Relaxed structures: FeNiB2

In FeNiB2, every Ni atom was replaced by Co or Pd. Each began in the structure of FeNiB2, and the atoms and the lattice relaxed within its symmetry.

FePdB2 (Imma), held on the lattice of FeNiB2, spin-polarized, relaxed in PBEsol (VASP):
{"group": "Imma", "cell": {"a": 2.906, "b": 2.942, "c": 14.512}, "sites": [["B", "4e", 0, 0.25, 0.2104], ["B", "4e", 0, 0.25, 0.5299], ["Fe", "4e", 0, 0.25, 0.0672], ["Pd", "4e", 0, 0.25, 0.6724]]}
